Crystal record: AlTiTaN3 (P-3m1)

This crystal was modelled from CrTiNbN3 (P3m1; itself made from NbN by substitution) by rearranging the Ti and Nb atoms into a pattern of space group P-3m1, then replacing Nb by Ta, then replacing Cr by Al.

VASP relaxed the cell in PBEsol, with PBE PAW potentials (N, Al, Ti_sv, Ta_pv), a 520 eV cutoff, Gaussian smearing of 0.1 eV. A copy was also relaxed with the machine-learned potential PET-OMat-S.

Computing times, on virtual CPUs of a shared server
Method | k-points | One run
PBEsol (VASP) | 12×12×2 | 2.7 min on 1 CPU
r2SCAN (VASP) | 12×12×2 | 8.1 min on 1 CPU
PET-OMat-S | n/a | under 1 s on 1 CPU
One run is the wall time to compute the 12-atom cell from scratch, at fixed geometry with those k-points, plus any analysis of its bands, orbitals and charges, which differs between methods.

A machine-learned potential finds that this structure, once disturbed, distorts and gains at least 8 meV per atom. The density of states is a broadened average over interpolated bands, and can be 20% or more from the value at the Fermi level itself.

Property | PBEsol | PET-OMat-S
Formation energy (eV/atom) | −1.432 | −1.283
Volume per atom (Å³) | 9.42 | 9.67
Bulk modulus (GPa) | n/a | 271
Density of states within 0.4 eV of E_F (states/eV per atom) | 0.27 | n/a

It has no band gap in PBEsol, and the states at the Fermi level are mainly Ti d and Ta d.

At 0 K, PET-OMat-S finds it unstable, with imaginary vibration in a supercell of 48 atoms (down to 143i cm⁻¹).

The crystal is trigonal, P-3m1 (No. 164), with a = 2.931 Å, c = 15.193 Å. Its sites are N 2d (1/3, 2/3, 0.1652), 2d (2/3, 1/3, 0.3139), 1a (0, 0, 0), 1b (0, 0, 1/2); Ti 2d (2/3, 1/3, 0.0765); Ta 2d (1/3, 2/3, 0.4094); Al 2c (0, 0, 0.2376).